Relaxed structures: SnGeSe4

Sheets with different numbers of (100) layers were taken from layered SnGeSe4, stacked as in the bulk. Indices refer to the conventional cell of the ordered crystal (C2/m). On the hexagonal axes of the simpler crystal in which Ge and Sn aren't told apart, (100) is of the type {0001}. Each sheet stands free in vacuum, and its atoms and in-plane lattice relaxed.

SnGeSe4 (C2/m), relaxed in PBE+D3(BJ) (VASP):
{"group": "C2/m", "cell": {"a": 13.475, "b": 3.735, "c": 6.466, "beta": 118.08}, "sites": [["Ge", "2a", 0, 0, 0], ["Se", "4i", 0.1296, 0.5, 0.2815], ["Se", "4i", 0.1309, 0, 0.811], ["Sn", "2d", 0, 0.5, 0.5]]}

A sheet of SnGeSe4 (C2/m), 1 layer, relaxed in PBE+D3(BJ) (VASP):
6
Lattice="6.4379 0 0 0 3.716 0 0 0 16.1132" pbc="T T F"
Se 2.049 0 6.481
Se 5.448 1.858 6.519
Ge 0 0 8.057
Sn 3.219 1.858 8.057
Se 4.389 0 9.632
Se 0.99 1.858 9.595

A sheet of SnGeSe4 (C2/m), 2 layers, relaxed in PBE+D3(BJ) (VASP):
12
Lattice="6.4553 0 0 0 3.726 0 0 0 22.0576" pbc="T T F"
Se 2.05 0 6.488
Se 5.464 1.863 6.523
Ge 6.452 0 8.06
Sn 3.228 1.863 8.053
Se 4.4 0 9.62
Se 1 1.863 9.601
Se 5.339 1.863 12.437
Se 2.283 0 12.457
Sn 0.055 0 14.005
Ge 3.286 1.863 13.997
Se 4.274 0 15.535
Se 1.233 1.863 15.569

A sheet of SnGeSe4 (C2/m), 3 layers, relaxed in PBE+D3(BJ) (VASP):
18
Lattice="6.4582 0 0 0 3.7284 0 0 0 28.002" pbc="T T F"
Se 2.058 0 6.482
Se 5.471 1.864 6.514
Sn 3.235 1.864 8.046
Ge 0.002 0 8.052
Se 4.409 0 9.612
Se 1.003 1.864 9.592
Se 5.336 1.864 12.442
Se 2.287 0 12.458
Sn 0.055 0 14.001
Ge 3.284 1.864 14.001
Se 4.282 0 15.544
Se 1.233 1.864 15.56
Se 2.16 0 18.39
Se 5.565 1.864 18.41
Ge 0.108 0 19.95
Sn 3.334 1.864 19.956
Se 4.511 0 21.52
Se 1.098 1.864 21.488
